Computed properties of Sb3Al2P3As2 (R3m)

This crystal was derived from In3Al2P3As2 (R3m; itself made from InP by substitution) by replacing In by Sb.

How was it computed?
Structure relaxed by r2SCAN in the program VASP. Relaxed separately: PBEsol (Quantum ESPRESSO) and the machine-learned potential PET-OMAD-S.

Computing times, on virtual CPUs of a shared AMD EPYC server
Method | k-points | One run
r2SCAN (VASP) | 9×9×9 | not given
PBEsol (Quantum ESPRESSO) | 9×9×9 | 3.8 min on 16 CPUs
TASK (VASP) | 9×9×9 | not given
HSE06 (VASP) | 5×5×5 | not given
PET-OMAD-S | n/a | under 1 s on 1 CPU
One run is the wall time to compute the 10-atom cell from scratch, at fixed geometry with those k-points, plus any analysis of its bands, orbitals and charges, which differs between methods.

The cell's proportions changed by 28% as it relaxed. A machine-learned potential finds that this structure, once disturbed, distorts and gains at least 71 meV per atom. The formation energy's elemental references include orthorhombic P. The density of states is a broadened average over interpolated bands, and can be 20% or more from the value at the Fermi level itself.

Where are the atoms?
The crystal is trigonal, R3m (No. 160, hexagonal axes), with a = 3.890 Å, c = 64.940 Å. Its sites are Al 3a (0, 0, 0.0079), 3a (0, 0, 0.3928); P 3a (0, 0, 0.4301), 3a (0, 0, 0.2604), 3a (0, 0, 0.6645); As 3a (0, 0, 0.0471), 3a (0, 0, 0.8463); Sb 3a (0, 0, 0.7837), 3a (0, 0, 0.2025), 3a (0, 0, 0.6147).

What is known of its stability?
At 0 K, PET-OMAD-S finds a vibration that is very soft or unstable.

What does the calculation predict?
Property | Method and value
Formation energy (eV/atom) | r2SCAN gives −0.074, PBEsol gives 0.014, PET-OMAD-S gives 0.016
Volume per atom (Å³) | r2SCAN gives 28.37, PBEsol gives 26.44, PET-OMAD-S gives 27.51
Density of states at E_F (states/eV per atom) | r2SCAN gives 0.30, PBEsol gives 0.26

It has no band gap in r2SCAN, and the states at the Fermi level are mainly P p and Sb p.